Trigonal ScSnGeSbTe5 from first principles

This crystal was built from ScGe2SbTe5 (P3m1; itself made from Ge2Sb2Te5 by substitution) by replacing 50% of the Ge by Sn in an ordered pattern.

rVV10: plane-wave DFT (our DFT code), gave the structure
HSEsol: hybrid DFT (VASP), at the rVV10 geometry

Computing times, on virtual CPUs of a shared Intel Xeon (Granite Rapids) server
Method | k-points | One run
rVV10 (our DFT code) | 7×7×2 | 2.4 min on 1 CPU
HSEsol (VASP) | 4×4×1 | not given
One run is the wall time to compute the 9-atom cell from scratch, at fixed geometry with those k-points, plus any analysis of its bands, orbitals and charges, which differs between methods.

The HSEsol k-mesh misses a band edge, which was reached by a step of 0.28 eV along the rVV10 bands. Spin-orbit coupling is left out of the properties listed below, though the crystal holds Te. The geometry comes from the rVV10 functional, which tends to make lattice constants too large, by up to about 3%.

Property | rVV10 | HSEsol
Band gap (eV) | 0.48 | 0.76
Formation energy (eV/atom) | −0.440 | n/a
Volume per atom (Å³) | 31.75 | n/a
Bulk modulus (GPa) | 40 | n/a
Shear modulus (GPa) | 23 | n/a

In rVV10 the gap is indirect; the valence edge is mainly Te p.

At 0 K, rVV10 finds no imaginary vibration at the zone centre.

data_ScSnGeSbTe5
_symmetry_space_group_name_H-M 'P3m1'
_symmetry_Int_Tables_number 156
_cell_length_a 4.339
_cell_length_b 4.339
_cell_length_c 17.526
_cell_angle_alpha 90
_cell_angle_beta 90
_cell_angle_gamma 120
loop_
_atom_site_label
_atom_site_fract_x
_atom_site_fract_y
_atom_site_fract_z
Sc1 0 0 0.321
Sn1 0.3333 0.6667 0.8956
Ge1 0.6667 0.3333 0.1088
Sb1 0 0 0.6659
Te1 0 0 0.0183
Te2 0.6667 0.3333 0.7914
Te3 0.3333 0.6667 0.2206
Te4 0.3333 0.6667 0.5706
Te5 0.6667 0.3333 0.4078

Sc has 6 Te at 2.93 to 3.06 Å; Sn has 6 Te at 3.10 to 3.30 Å; Ge has 6 Te at 2.96 to 3.18 Å.